Relaxed structures: MgCoCrS4

In MgCoCrS4, one Cr atom in 4 was replaced by Al, V or Nb. All runs used one cell of 28 atoms, in which the atoms and the lattice relaxed.

Al substituting for Cr in MgCoCrS4 (Imma), 1 in 4, spin-polarized, relaxed in r2SCAN:
{"group": "P2/m", "cell": {"a": 7.065, "b": 7.035, "c": 9.985, "beta": 90.21}, "sites": [["Al", "1d", 0.5, 0, 0], ["Co", "4o", 0.2509, 0.2499, 0.7504], ["Cr", "1a", 0, 0, 0], ["Cr", "1f", 0, 0.5, 0.5], ["Cr", "1h", 0.5, 0.5, 0.5], ["Mg", "2m", 0.25, 0, 0.376], ["Mg", "2n", 0.2477, 0.5, 0.1247], ["S", "2m", 0.0377, 0, 0.7597], ["S", "2m", 0.4646, 0, 0.76], ["S", "2n", 0.0385, 0.5, 0.7402], ["S", "2n", 0.4635, 0.5, 0.7405], ["S", "4o", 0.25, 0.2718, 0.5206], ["S", "4o", 0.2506, 0.2286, 0.9809]]}

Al substituting for Cr in MgCoCrS4 (Imma), 1 in 4, spin-polarized, relaxed in PBEsol:
{"group": "P2/m", "cell": {"a": 6.987, "b": 6.981, "c": 9.887, "beta": 90.16}, "sites": [["Al", "1d", 0.5, 0, 0], ["Co", "4o", 0.2502, 0.2501, 0.75], ["Cr", "1a", 0, 0, 0], ["Cr", "1f", 0, 0.5, 0.5], ["Cr", "1h", 0.5, 0.5, 0.5], ["Mg", "2m", 0.2499, 0, 0.3762], ["Mg", "2n", 0.2479, 0.5, 0.1256], ["S", "2m", 0.041, 0, 0.7609], ["S", "2m", 0.4598, 0, 0.759], ["S", "2n", 0.042, 0.5, 0.7383], ["S", "2n", 0.4589, 0.5, 0.7389], ["S", "4o", 0.2482, 0.2283, 0.9792], ["S", "4o", 0.2498, 0.2742, 0.5218]]}

Al substituting for Cr in MgCoCrS4 (Imma), 1 in 4, spin-polarized, relaxed in r2SCAN+rVV10:
{"group": "P2/m", "cell": {"a": 7.045, "b": 7.012, "c": 9.953, "beta": 90.2}, "sites": [["Al", "1d", 0.5, 0, 0], ["Co", "4o", 0.2508, 0.2499, 0.7503], ["Cr", "1a", 0, 0, 0], ["Cr", "1f", 0, 0.5, 0.5], ["Cr", "1h", 0.5, 0.5, 0.5], ["Mg", "2m", 0.25, 0, 0.3757], ["Mg", "2n", 0.2477, 0.5, 0.1251], ["S", "2m", 0.0376, 0, 0.7595], ["S", "2m", 0.4646, 0, 0.7598], ["S", "2n", 0.0384, 0.5, 0.7402], ["S", "2n", 0.4636, 0.5, 0.7406], ["S", "4o", 0.25, 0.2715, 0.5204], ["S", "4o", 0.2505, 0.229, 0.981]]}

V substituting for Cr in MgCoCrS4 (Imma), 1 in 4, spin-polarized, relaxed in r2SCAN:
{"group": "P2/m", "cell": {"a": 7.035, "b": 7.034, "c": 10.064, "beta": 90.15}, "sites": [["Co", "4o", 0.2486, 0.2502, 0.2512], ["Cr", "1a", 0, 0, 0], ["Cr", "1f", 0, 0.5, 0.5], ["Cr", "1h", 0.5, 0.5, 0.5], ["Mg", "2m", 0.2511, 0, 0.6231], ["Mg", "2n", 0.25, 0.5, 0.8746], ["S", "2m", 0.0348, 0, 0.2394], ["S", "2m", 0.4617, 0, 0.2426], ["S", "2n", 0.0352, 0.5, 0.2616], ["S", "2n", 0.4631, 0.5, 0.2611], ["S", "4o", 0.2491, 0.2323, 0.0228], ["S", "4o", 0.2495, 0.2713, 0.4791], ["V", "1d", 0.5, 0, 0]]}

V substituting for Cr in MgCoCrS4 (Imma), 1 in 4, spin-polarized, relaxed in PBEsol:
{"group": "P2/m", "cell": {"a": 6.964, "b": 6.982, "c": 9.918, "beta": 90.05}, "sites": [["Co", "4o", 0.2493, 0.2501, 0.7495], ["Cr", "1a", 0, 0, 0], ["Cr", "1f", 0, 0.5, 0.5], ["Cr", "1h", 0.5, 0.5, 0.5], ["Mg", "2m", 0.2503, 0, 0.3762], ["Mg", "2n", 0.2487, 0.5, 0.126], ["S", "2m", 0.0399, 0, 0.7614], ["S", "2m", 0.459, 0, 0.759], ["S", "2n", 0.0405, 0.5, 0.7378], ["S", "2n", 0.4597, 0.5, 0.7384], ["S", "4o", 0.249, 0.2291, 0.9774], ["S", "4o", 0.2498, 0.2739, 0.5218], ["V", "1d", 0.5, 0, 0]]}

V substituting for Cr in MgCoCrS4 (Imma), 1 in 4, spin-polarized, relaxed in r2SCAN+rVV10:
{"group": "P2/m", "cell": {"a": 7.013, "b": 7.009, "c": 10.036, "beta": 90.15}, "sites": [["Co", "4o", 0.2486, 0.2502, 0.2512], ["Cr", "1a", 0, 0, 0], ["Cr", "1f", 0, 0.5, 0.5], ["Cr", "1h", 0.5, 0.5, 0.5], ["Mg", "2m", 0.2511, 0, 0.6235], ["Mg", "2n", 0.2501, 0.5, 0.8743], ["S", "2m", 0.0346, 0, 0.2394], ["S", "2m", 0.4619, 0, 0.2426], ["S", "2n", 0.0349, 0.5, 0.2615], ["S", "2n", 0.4633, 0.5, 0.2611], ["S", "4o", 0.2491, 0.2328, 0.0228], ["S", "4o", 0.2495, 0.2709, 0.4792], ["V", "1d", 0.5, 0, 0]]}

Nb substituting for Cr in MgCoCrS4 (Imma), 1 in 4, spin-polarized, relaxed in r2SCAN:
28
Lattice="-7.1041 0 0 0 -7.153 0.0325 0 -0.0478 9.926" pbc="T T T"
Cr -0.006 -0.076 0.032
S -5.467 -1.827 0.208
S -1.649 -1.827 0.208
Mg -3.558 -5.391 1.389
S -0.006 -3.327 2.391
S -0.006 -0.315 2.434
Co -5.332 -1.82 2.509
Co -1.784 -1.82 2.509
S -3.558 -3.312 2.609
S -3.558 -0.315 2.591
Mg -0.006 -5.351 3.765
S -5.149 -1.823 4.786
S -1.968 -1.823 4.786
Cr -3.558 -3.623 5.019
Cr -3.558 -0.038 4.99
S -5.165 -5.406 5.199
S -1.951 -5.406 5.199
Mg -0.006 -1.571 6.103
S -0.006 -3.696 7.317
S -3.558 -6.978 7.392
S -3.558 -3.888 7.416
Co -5.367 -5.338 7.526
Co -1.75 -5.338 7.526
S -0.006 -6.841 7.599
Mg -3.558 -1.824 8.643
Nb -0.006 -3.709 9.627
S -5.465 -5.502 9.841
S -1.651 -5.502 9.841

Nb substituting for Cr in MgCoCrS4 (Imma), 1 in 4, spin-polarized, relaxed in PBEsol (doubtful):
28
Lattice="-7.0278 0 0 0 -6.9725 0.0614 0 -0.0872 9.8473" pbc="T T T"
Cr -0.006 -0.002 0.014
S -5.473 -1.804 0.206
S -1.567 -1.804 0.206
Mg -3.52 -5.259 1.496
S -0.006 -3.256 2.325
S -0.006 -0.31 2.365
Co -5.29 -1.782 2.468
Co -1.75 -1.782 2.468
S -3.52 -3.198 2.628
S -3.52 -0.352 2.594
Mg -0.006 -5.224 3.762
S -5.095 -1.776 4.721
S -1.945 -1.776 4.721
Cr -3.52 -7.009 5.005
Cr -3.52 -3.519 4.995
S -5.101 -5.259 5.215
S -1.939 -5.259 5.215
Mg -0.006 -1.6 6.065
S -3.52 -6.696 7.345
S -0.006 -3.724 7.267
S -3.52 -3.761 7.357
Co -5.31 -5.207 7.508
Co -1.73 -5.207 7.508
S -0.006 -6.7 7.589
Mg -3.52 -1.719 8.662
Nb -0.006 -3.892 9.593
S -5.298 -5.495 9.748
S -1.742 -5.495 9.748

Nb substituting for Cr in MgCoCrS4 (Imma), 1 in 4, spin-polarized, relaxed in r2SCAN+rVV10:
28
Lattice="-7.0542 0 0 0 -7.0931 0.0513 0 -0.0734 9.9676" pbc="T T T"
Cr -0.006 -0.069 0.038
S -5.442 -1.832 0.205
S -1.625 -1.832 0.205
Mg -3.533 -5.366 1.522
S -0.006 -3.324 2.359
S -0.006 -0.32 2.422
Co -5.301 -1.822 2.503
Co -1.766 -1.822 2.503
S -3.533 -3.284 2.637
S -3.533 -0.349 2.608
Mg -0.006 -5.309 3.766
S -5.132 -1.824 4.786
S -1.934 -1.824 4.786
Cr -3.533 -3.605 5.044
Cr -3.533 -0.05 4.997
S -5.139 -5.376 5.192
S -1.927 -5.376 5.192
Mg -0.006 -1.517 6.128
S -3.533 -6.955 7.406
S -3.533 -3.865 7.449
S -0.006 -3.605 7.384
Co -5.346 -5.265 7.619
Co -1.721 -5.265 7.619
S -0.006 -6.764 7.682
Mg -3.533 -1.81 8.686
Nb -0.006 -3.844 9.684
S -5.357 -5.497 9.934
S -1.71 -5.497 9.934
